Relaxed structures: Pb2Sn2SeTe3

In Pb2Sn2SeTe3, every Pb atom was replaced by Ge, Cd or Hg. Each began in the structure of Pb2Sn2SeTe3, and the atoms and the lattice relaxed within its symmetry.

Hg2Sn2SeTe3 (P4/mmm), held on the lattice of Pb2Sn2SeTe3, relaxed in PBE (VASP):
{"group": "P4/mmm", "cell": {"a": 4.539, "c": 12.822}, "sites": [["Hg", "2g", 0, 0, 0.2605], ["Se", "1b", 0, 0, 0.5], ["Sn", "1c", 0.5, 0.5, 0], ["Sn", "1d", 0.5, 0.5, 0.5], ["Te", "1a", 0, 0, 0], ["Te", "2h", 0.5, 0.5, 0.2516]]}
